Relaxed structures: RuCu3Al8

In RuCu3Al8, one Al atom in 32 was replaced by Si, Fe or Cd. All runs used one cell of 48 atoms, in which the atoms and the lattice relaxed.

RuCu3Al8 (Pm-3m), relaxed in r2SCAN:
{"group": "Pm-3m", "cell": {"a": 5.775}, "sites": [["Al", "8g", 0.2497, 0.2497, 0.2497], ["Cu", "3c", 0, 0.5, 0.5], ["Ru", "1a", 0, 0, 0]]}

RuCu3Al8 (Pm-3m), relaxed in PBEsol:
{"group": "Pm-3m", "cell": {"a": 5.765}, "sites": [["Al", "8g", 0.2498, 0.2498, 0.2498], ["Cu", "3c", 0, 0.5, 0.5], ["Ru", "1a", 0, 0, 0]]}

RuCu3Al8 (Pm-3m), relaxed in r2SCAN+rVV10:
{"group": "Pm-3m", "cell": {"a": 5.764}, "sites": [["Al", "8g", 0.2499, 0.2499, 0.2499], ["Cu", "3c", 0, 0.5, 0.5], ["Ru", "1a", 0, 0, 0]]}

RuCu3Al8 (Pm-3m), relaxed in HSE06:
{"group": "Pm-3m", "cell": {"a": 5.793}, "sites": [["Al", "8g", 0.2483, 0.2483, 0.2483], ["Cu", "3c", 0, 0.5, 0.5], ["Ru", "1a", 0, 0, 0]]}

RuCu3Al8 (Pm-3m), relaxed in HSE12s:
{"group": "Pm-3m", "cell": {"a": 5.795}, "sites": [["Al", "8g", 0.2475, 0.2475, 0.2475], ["Cu", "3c", 0, 0.5, 0.5], ["Ru", "1a", 0, 0, 0]]}

Si substituting for Al in RuCu3Al8 (Pm-3m), 1 in 32, relaxed in r2SCAN:
{"group": "R3m", "cell": {"a": 16.308, "c": 9.99}, "sites": [["Al", "3a", 0, 0, 0.9959], ["Al", "9b", 0, 0.5, 0.5006], ["Al", "9b", 0.0024, 0.5012, 0.0005], ["Al", "9b", 0.0836, 0.1672, 0.1658], ["Al", "9b", 0.0841, 0.1682, 0.6673], ["Al", "9b", 0.1651, 0.0825, 0.8334], ["Al", "9b", 0.1662, 0.0831, 0.3334], ["Al", "18c", 0.0005, 0.2501, 0.0001], ["Al", "18c", 0.0833, 0.4165, 0.167], ["Cu", "9b", 0.0813, 0.1626, 0.4187], ["Cu", "9b", 0.1662, 0.0831, 0.0835], ["Cu", "18c", 0.0835, 0.4163, 0.4168], ["Ru", "3a", 0, 0, 0.7397], ["Ru", "9b", 0.1672, 0.3344, 0.0841], ["Si", "3a", 0, 0, 0.4986]]}

Si substituting for Al in RuCu3Al8 (Pm-3m), 1 in 32, relaxed in PBEsol:
{"group": "R3m", "cell": {"a": 16.281, "c": 9.972}, "sites": [["Al", "3a", 0, 0, 0.9958], ["Al", "9b", 0.0025, 0.5012, 0.0007], ["Al", "9b", 0.0835, 0.1671, 0.166], ["Al", "9b", 0.0841, 0.1683, 0.6672], ["Al", "9b", 0.1653, 0.0826, 0.8332], ["Al", "9b", 0.1663, 0.0831, 0.3333], ["Al", "9b", 0.1667, 0.3334, 0.8338], ["Al", "18c", 0.0004, 0.2501, 0.0002], ["Al", "18c", 0.0834, 0.4166, 0.167], ["Cu", "9b", 0.0812, 0.1625, 0.4187], ["Cu", "9b", 0.1662, 0.0831, 0.0834], ["Cu", "18c", 0.0835, 0.4163, 0.4169], ["Ru", "3a", 0, 0, 0.7399], ["Ru", "9b", 0.1671, 0.3343, 0.0841], ["Si", "3a", 0, 0, 0.4988]]}

Si substituting for Al in RuCu3Al8 (Pm-3m), 1 in 32, relaxed in r2SCAN+rVV10:
{"group": "R3m", "cell": {"a": 16.275, "c": 9.972}, "sites": [["Al", "3a", 0, 0, 0.996], ["Al", "9b", 0, 0.5, 0.5005], ["Al", "9b", 0.0024, 0.5012, 0.0007], ["Al", "9b", 0.0836, 0.1671, 0.1659], ["Al", "9b", 0.0842, 0.1683, 0.6672], ["Al", "9b", 0.1652, 0.0826, 0.8334], ["Al", "9b", 0.1661, 0.0831, 0.3333], ["Al", "18c", 0.0004, 0.25, 0.0001], ["Al", "18c", 0.0832, 0.4166, 0.1671], ["Cu", "9b", 0.0813, 0.1626, 0.4187], ["Cu", "9b", 0.1662, 0.0831, 0.0835], ["Cu", "18c", 0.0835, 0.4163, 0.4168], ["Ru", "3a", 0, 0, 0.7398], ["Ru", "9b", 0.1672, 0.3344, 0.0841], ["Si", "3a", 0, 0, 0.4985]]}

Si substituting for Al in RuCu3Al8 (Pm-3m), 1 in 32, relaxed in HSE06:
{"group": "R3m", "cell": {"a": 16.358, "c": 10.021}, "sites": [["Al", "3a", 0, 0, 0.9951], ["Al", "9b", 0, 0.5, 0.5019], ["Al", "9b", 0.0026, 0.5013, 0.9992], ["Al", "9b", 0.0836, 0.1673, 0.6673], ["Al", "9b", 0.0842, 0.1683, 0.1649], ["Al", "9b", 0.1639, 0.082, 0.8334], ["Al", "9b", 0.1668, 0.0834, 0.3338], ["Al", "18c", 0.0015, 0.2505, 0.0007], ["Al", "18c", 0.0835, 0.416, 0.1666], ["Cu", "9b", 0.0813, 0.1626, 0.4184], ["Cu", "9b", 0.1663, 0.0831, 0.0837], ["Cu", "18c", 0.0837, 0.4165, 0.4169], ["Ru", "3a", 0, 0, 0.7395], ["Ru", "9b", 0.1674, 0.3349, 0.0842], ["Si", "3a", 0, 0, 0.5]]}

Si substituting for Al in RuCu3Al8 (Pm-3m), 1 in 32, relaxed in HSE12s:
{"group": "R3m", "cell": {"a": 16.359, "c": 10.023}, "sites": [["Al", "3a", 0, 0, 0.7448], ["Al", "9b", 0, 0.5, 0.2524], ["Al", "9b", 0.0026, 0.5013, 0.7485], ["Al", "9b", 0.0833, 0.1667, 0.4172], ["Al", "9b", 0.0844, 0.1688, 0.9147], ["Al", "9b", 0.1635, 0.0817, 0.5833], ["Al", "9b", 0.1671, 0.0835, 0.0842], ["Al", "18c", 0.0019, 0.2508, 0.7509], ["Al", "18c", 0.0836, 0.4158, 0.9164], ["Cu", "9b", 0.0813, 0.1627, 0.1683], ["Cu", "9b", 0.1663, 0.0831, 0.8338], ["Cu", "18c", 0.0837, 0.4166, 0.1669], ["Ru", "3a", 0, 0, 0.49], ["Ru", "9b", 0.1674, 0.3349, 0.8341], ["Si", "3a", 0, 0, 0.251]]}

Fe substituting for Al in RuCu3Al8 (Pm-3m), 1 in 32, spin-polarized, relaxed in r2SCAN:
{"group": "R3m", "cell": {"a": 16.325, "c": 9.99}, "sites": [["Al", "3a", 0, 0, 0.4976], ["Al", "9b", 0.0012, 0.5006, 0.5002], ["Al", "9b", 0.0832, 0.1663, 0.6684], ["Al", "9b", 0.0834, 0.1668, 0.1655], ["Al", "9b", 0.166, 0.083, 0.836], ["Al", "9b", 0.1663, 0.0832, 0.332], ["Al", "9b", 0.1667, 0.3335, 0.3335], ["Al", "18c", 0.0001, 0.2499, 0.4996], ["Al", "18c", 0.0839, 0.4164, 0.6663], ["Cu", "9b", 0.0826, 0.1652, 0.9187], ["Cu", "9b", 0.1665, 0.0833, 0.5831], ["Cu", "18c", 0.0831, 0.4164, 0.9163], ["Fe", "3a", 0, 0, 0.0027], ["Ru", "3a", 0, 0, 0.2449], ["Ru", "9b", 0.0009, 0.5004, 0.2498]]}

Fe substituting for Al in RuCu3Al8 (Pm-3m), 1 in 32, spin-polarized, relaxed in PBEsol:
{"group": "R3m", "cell": {"a": 16.291, "c": 9.957}, "sites": [["Al", "3a", 0, 0, 0.9968], ["Al", "9b", 0.0011, 0.5005, 0], ["Al", "9b", 0.0831, 0.1662, 0.664], ["Al", "9b", 0.0836, 0.1671, 0.1681], ["Al", "9b", 0.1634, 0.0817, 0.3388], ["Al", "9b", 0.1659, 0.0829, 0.8322], ["Al", "9b", 0.1669, 0.3338, 0.8333], ["Al", "18c", 0.0002, 0.2498, 0.9997], ["Al", "18c", 0.0833, 0.4162, 0.1662], ["Cu", "9b", 0.0827, 0.1653, 0.419], ["Cu", "9b", 0.1663, 0.0831, 0.0841], ["Cu", "18c", 0.0001, 0.25, 0.7494], ["Fe", "3a", 0, 0, 0.5022], ["Ru", "3a", 0, 0, 0.7427], ["Ru", "9b", 0.1668, 0.3335, 0.0826]]}

Fe substituting for Al in RuCu3Al8 (Pm-3m), 1 in 32, spin-polarized, relaxed in r2SCAN+rVV10:
{"group": "R3m", "cell": {"a": 16.293, "c": 9.97}, "sites": [["Al", "3a", 0, 0, 0.4976], ["Al", "9b", 0.0012, 0.5006, 0.5003], ["Al", "9b", 0.0831, 0.1662, 0.6685], ["Al", "9b", 0.0835, 0.1669, 0.1655], ["Al", "9b", 0.1658, 0.0829, 0.836], ["Al", "9b", 0.1664, 0.0832, 0.332], ["Al", "9b", 0.1668, 0.3336, 0.3334], ["Al", "18c", 0.0001, 0.2498, 0.4996], ["Al", "18c", 0.0839, 0.4165, 0.6664], ["Cu", "9b", 0.0826, 0.1652, 0.9188], ["Cu", "9b", 0.1665, 0.0832, 0.5831], ["Cu", "18c", 0.0831, 0.4164, 0.9163], ["Fe", "3a", 0, 0, 0.0024], ["Ru", "3a", 0, 0, 0.2445], ["Ru", "9b", 0.0008, 0.5004, 0.2498]]}

Fe substituting for Al in RuCu3Al8 (Pm-3m), 1 in 32, spin-polarized, relaxed in HSE06:
{"group": "R3m", "cell": {"a": 16.397, "c": 10.03}, "sites": [["Al", "3a", 0, 0, 0.4933], ["Al", "9b", 0.0828, 0.1656, 0.166], ["Al", "9b", 0.083, 0.1661, 0.6682], ["Al", "9b", 0.1647, 0.0824, 0.3317], ["Al", "9b", 0.1668, 0.3337, 0.3364], ["Al", "9b", 0.167, 0.3339, 0.8326], ["Al", "9b", 0.1693, 0.0847, 0.8359], ["Al", "18c", 0.0008, 0.25, 0.5004], ["Al", "18c", 0.0842, 0.4155, 0.6659], ["Cu", "9b", 0.084, 0.168, 0.9177], ["Cu", "9b", 0.1667, 0.0833, 0.5831], ["Cu", "18c", 0.0003, 0.2502, 0.25], ["Fe", "3a", 0, 0, 0.9951], ["Ru", "3a", 0, 0, 0.2449], ["Ru", "9b", 0.0022, 0.5011, 0.2512]]}

Fe substituting for Al in RuCu3Al8 (Pm-3m), 1 in 32, spin-polarized, relaxed in HSE12s:
{"group": "R3m", "cell": {"a": 16.411, "c": 10.043}, "sites": [["Al", "3a", 0, 0, 0.4932], ["Al", "9b", 0.0825, 0.1651, 0.1669], ["Al", "9b", 0.0834, 0.1667, 0.6675], ["Al", "9b", 0.1644, 0.0822, 0.3317], ["Al", "9b", 0.1668, 0.3335, 0.3372], ["Al", "9b", 0.1674, 0.3349, 0.8316], ["Al", "9b", 0.1704, 0.0852, 0.8347], ["Al", "18c", 0.0014, 0.2503, 0.5009], ["Al", "18c", 0.0843, 0.4153, 0.6658], ["Cu", "9b", 0.0847, 0.1694, 0.9168], ["Cu", "9b", 0.1668, 0.0834, 0.5828], ["Cu", "18c", 0.0004, 0.2503, 0.2503], ["Fe", "3a", 0, 0, 0.9952], ["Ru", "3a", 0, 0, 0.2478], ["Ru", "9b", 0.0019, 0.501, 0.2513]]}

Cd substituting for Al in RuCu3Al8 (Pm-3m), 1 in 32, relaxed in r2SCAN:
{"group": "R3m", "cell": {"a": 16.379, "c": 10.035}, "sites": [["Al", "3a", 0, 0, 0.0007], ["Al", "9b", 0.0002, 0.5001, 0.5012], ["Al", "9b", 0.0832, 0.1664, 0.6674], ["Al", "9b", 0.0834, 0.1669, 0.1663], ["Al", "9b", 0.1662, 0.0831, 0.8341], ["Al", "9b", 0.1684, 0.3368, 0.3325], ["Al", "9b", 0.1695, 0.0847, 0.3316], ["Al", "18c", 0.0002, 0.2501, 0.0007], ["Al", "18c", 0.0827, 0.4158, 0.167], ["Cd", "3a", 0, 0, 0.4899], ["Cu", "9b", 0.0868, 0.1736, 0.4138], ["Cu", "9b", 0.167, 0.0835, 0.0834], ["Cu", "18c", 0.0005, 0.2499, 0.7506], ["Ru", "3a", 0, 0, 0.7568], ["Ru", "9b", 0.0004, 0.5002, 0.7506]]}

Cd substituting for Al in RuCu3Al8 (Pm-3m), 1 in 32, relaxed in PBEsol:
{"group": "R3m", "cell": {"a": 16.345, "c": 10.019}, "sites": [["Al", "3a", 0, 0, 0.002], ["Al", "9b", 0.0003, 0.5001, 0.501], ["Al", "9b", 0.0828, 0.1657, 0.6666], ["Al", "9b", 0.0836, 0.1673, 0.1662], ["Al", "9b", 0.1663, 0.0832, 0.8346], ["Al", "9b", 0.1684, 0.3368, 0.3322], ["Al", "9b", 0.1685, 0.0843, 0.3323], ["Al", "18c", 0.0003, 0.2502, 0.0006], ["Al", "18c", 0.0825, 0.4158, 0.1669], ["Cd", "3a", 0, 0, 0.4908], ["Cu", "9b", 0.0868, 0.1735, 0.4137], ["Cu", "9b", 0.167, 0.0835, 0.0838], ["Cu", "18c", 0.0005, 0.2498, 0.7504], ["Ru", "3a", 0, 0, 0.7578], ["Ru", "9b", 0, 0.5, 0.7502]]}

Cd substituting for Al in RuCu3Al8 (Pm-3m), 1 in 32, relaxed in r2SCAN+rVV10:
{"group": "R3m", "cell": {"a": 16.341, "c": 10.018}, "sites": [["Al", "3a", 0, 0, 0.7507], ["Al", "9b", 0.0002, 0.5001, 0.2512], ["Al", "9b", 0.0833, 0.1665, 0.4171], ["Al", "9b", 0.0834, 0.1667, 0.9164], ["Al", "9b", 0.1663, 0.0832, 0.5843], ["Al", "9b", 0.1684, 0.3367, 0.0826], ["Al", "9b", 0.1693, 0.0846, 0.0815], ["Al", "18c", 0.0001, 0.2501, 0.7506], ["Al", "18c", 0.0826, 0.4158, 0.9172], ["Cd", "3a", 0, 0, 0.2399], ["Cu", "9b", 0.0867, 0.1734, 0.1638], ["Cu", "9b", 0.167, 0.0835, 0.8334], ["Cu", "18c", 0.0005, 0.2499, 0.5006], ["Ru", "3a", 0, 0, 0.5066], ["Ru", "9b", 0.0003, 0.5002, 0.5007]]}

Cd substituting for Al in RuCu3Al8 (Pm-3m), 1 in 32, relaxed in HSE06:
{"group": "R3m", "cell": {"a": 16.438, "c": 10.069}, "sites": [["Al", "3a", 0, 0, 0.9997], ["Al", "9b", 0.0004, 0.5002, 0.5028], ["Al", "9b", 0.0824, 0.1648, 0.6678], ["Al", "9b", 0.084, 0.168, 0.1658], ["Al", "9b", 0.1652, 0.0826, 0.8335], ["Al", "9b", 0.1686, 0.3371, 0.3308], ["Al", "9b", 0.1709, 0.0854, 0.3322], ["Al", "18c", 0.0013, 0.2507, 0.0013], ["Al", "18c", 0.0832, 0.4151, 0.1665], ["Cd", "3a", 0, 0, 0.4901], ["Cu", "9b", 0.087, 0.1739, 0.4138], ["Cu", "9b", 0.1671, 0.0835, 0.0834], ["Cu", "18c", 0.0005, 0.25, 0.7506], ["Ru", "3a", 0, 0, 0.7578], ["Ru", "9b", 0.0006, 0.5003, 0.7506]]}

Cd substituting for Al in RuCu3Al8 (Pm-3m), 1 in 32, relaxed in HSE12s:
{"group": "R3m", "cell": {"a": 16.444, "c": 10.074}, "sites": [["Al", "3a", 0, 0, 0.7489], ["Al", "9b", 0.0005, 0.5002, 0.2536], ["Al", "9b", 0.0821, 0.1642, 0.4183], ["Al", "9b", 0.0843, 0.1685, 0.9158], ["Al", "9b", 0.1647, 0.0824, 0.5833], ["Al", "9b", 0.1685, 0.337, 0.08], ["Al", "9b", 0.1715, 0.0858, 0.0823], ["Al", "18c", 0.0018, 0.2509, 0.7515], ["Al", "18c", 0.0836, 0.4149, 0.9162], ["Cd", "3a", 0, 0, 0.2402], ["Cu", "9b", 0.087, 0.1739, 0.164], ["Cu", "9b", 0.1671, 0.0836, 0.8334], ["Cu", "18c", 0.0005, 0.25, 0.5006], ["Ru", "3a", 0, 0, 0.508], ["Ru", "9b", 0.0007, 0.5003, 0.5005]]}
